CuIn4 (Im-3m)

CuIn4 was derived from CoIn4 (Im-3m) by replacing Co by Cu.

Method
r2SCAN: meta-GGA DFT (our DFT code), gave the structure
HSE06: hybrid DFT (our DFT code), relaxed for itself
PBEsol: plane-wave DFT (Quantum ESPRESSO), relaxed for itself
PET-OMat-S: machine-learned potential, relaxed for itself

Computing times, on virtual CPUs of a shared AMD EPYC server
Method | k-points | One run
r2SCAN (our DFT code) | 8×8×8 | 33 s on 1 CPU
r2SCAN (VASP) | 8×8×8 | not given
PBEsol (Quantum ESPRESSO) | 8×8×8 | not given
r2SCAN (our DFT code, second run) | 8×8×8 | 61 s on 1 CPU
MS0 (VASP) | 8×8×8 | not given
HSE06 (our DFT code) | 7×7×7 | 52 s on 4 CPUs
PET-OMat-S | n/a | under 1 s on 1 CPU
One run is the wall time to compute the 5-atom cell from scratch, at fixed geometry with those k-points, plus any analysis of its bands, orbitals and charges, which differs between methods.

A machine-learned potential finds that this structure, once disturbed, distorts and gains at least 47 meV per atom. HSE06 tends to make a metal's bands too wide and its moments too large, so a GGA is often nearer to measurement. The density of states is a broadened average over interpolated bands, and can be 20% or more from the value at the Fermi level itself.

Structure
The crystal is cubic (Im-3m). Its primitive cell in extended XYZ format, in Å:
5
Lattice="-3.1149 3.1149 3.1149 3.1149 -3.1149 3.1149 3.1149 3.1149 -3.1149" pbc="T T T"
Cu 0 0 0
In 1.557 1.557 1.557
In -1.557 1.557 1.557
In 1.557 1.557 -1.557
In 1.557 -1.557 1.557

Properties
Property | r2SCAN | HSE06 | PBEsol | PET-OMat-S
Formation energy (eV/atom) | 0.032 | 0.058 | 0.076 | 0.089
Volume per atom (Å³) | 24.18 | 24.68 | 23.54 | 25.28
Bulk modulus (GPa) | n/a | 43 | n/a | 44
Density of states at E_F (states/eV per atom) | 0.38 | 0.39 | 0.39 | n/a
Highest phonon at Γ (cm⁻¹) | n/a | 188 | n/a | 176

It has no band gap in r2SCAN. It has none in HSE06 either.

Stability
At 0 K, HSE06 finds a vibration that is very soft or unstable. In r2SCAN it is unstable against its elements.